Orthorhombic Ge4H11NO2Te from first principles

This crystal was modelled from C4H11NO2S (Pmn21) by replacing S by Te, then replacing C by Ge.

How was it computed?
r2SCAN+D3(BJ): meta-GGA DFT (our DFT code), gave the structure
HSE06+D3(BJ): hybrid DFT (our DFT code), at the r2SCAN+D3(BJ) geometry

Computing times, on virtual CPUs of a shared AMD EPYC server
Method | k-points | One run
r2SCAN+D3(BJ) (our DFT code) | 3×3×3 | 72 s on 2 CPUs
r2SCAN+D3(BJ) (VASP) | 3×3×3 | not given
TPSS (VASP) | 3×3×3 | not given
TASK (VASP) | 3×3×3 | not given
HSE06+D3(BJ) (our DFT code) | 3×3×3 | 1.9 min on 4 CPUs
PBE0-1/3+SOC (our DFT code) | 1×2×2 | 2.5 min on 6 CPUs
HSE06+BSE (VASP) | 3×3×3 | not given
One run is the wall time to compute the 38-atom cell from scratch, at fixed geometry with those k-points, plus any analysis of its bands, orbitals and charges, which differs between methods. Semilocal runs correct the energies, forces and stresses of HSE06+D3(BJ) (our DFT code) for a coarse k-mesh, and a single run's time leaves them out. The time of a method with +BSE in its name includes its semilocal bands and screening, but not the run whose gap it borrows.

An atom moved by 2.3 Å as the cell relaxed, so its bonds may not be those that it was built with. The cell's proportions changed by 49% as it relaxed. Spin-orbit coupling is left out of the properties listed below, though the crystal holds Te. The HSE06+D3(BJ) k-mesh is coarse, which can put its gap about 0.05 eV off.

Where are the atoms?
data_Ge4H11NO2Te
_symmetry_space_group_name_H-M 'Pmn21'
_symmetry_Int_Tables_number 31
_cell_length_a 8.233
_cell_length_b 10.808
_cell_length_c 6.387
_cell_angle_alpha 90
_cell_angle_beta 90
_cell_angle_gamma 90
loop_
_atom_site_label
_atom_site_fract_x
_atom_site_fract_y
_atom_site_fract_z
H1 0.1035 0.4678 0.3957
H2 0.3466 0.2962 0.0331
H3 0 0.9032 0.5542
H4 0.1466 0.1318 0.414
H5 0.153 0.2776 0.7225
H6 0.252 0.0581 0.7564
Ge1 0 0.7659 0.9913
Ge2 0 0.7662 0.6132
Ge3 0.2349 0.17 0.6131
N1 0 0.4392 0.3192
O1 0.3189 0.5392 0.4144
Te1 0 0.5196 0.0403

What does the calculation predict?
Property | r2SCAN+D3(BJ) | HSE06+D3(BJ)
Band gap (eV) | 2.94 | 3.72
Formation energy (eV/atom) | −0.006 | n/a
Volume per atom (Å³) | 14.96 | n/a
Harmonic-mean electron mass (m_e) | 1.081 | 1.010

In r2SCAN+D3(BJ) the gap is nearly direct. TASK in the program VASP disagrees on the harmonic-mean electron mass, giving 1.509 m_e. PBE0-1/3 typically makes a semiconductor's gap 1.1 eV too wide. The hybrid PBE0-1/3+SOC in our DFT code disagrees on the band gap, giving 5.08 eV. The machine-learned potential MACE-MPA-0+D3(BJ) has no result, as it relaxes the crystal to another structure. Excitons were added by the Bethe-Salpeter equation (HSE06+BSE, in VASP), on r2SCAN bands moved rigidly to the gap of HSE06+D3(BJ). In tests, such excitons' binding energies lay 10 to 90% above those of published calculations. The ions are held still. In a polar crystal their screening weakens the real binding, at times severalfold if it is well under 1 eV. HSE06's gap is often 1 to 3 eV too narrow in a wide-gap crystal, and about 1 eV in a thin film, which puts the excitons too low by as much, and an index up to 15% too high. In HSE06+BSE, the lowest direct exciton's binding energy is 1.29 eV and the lowest bright exciton's energy is 2.80 eV. The binding energy counts from the smallest direct gap, and that exciton is dark or weak.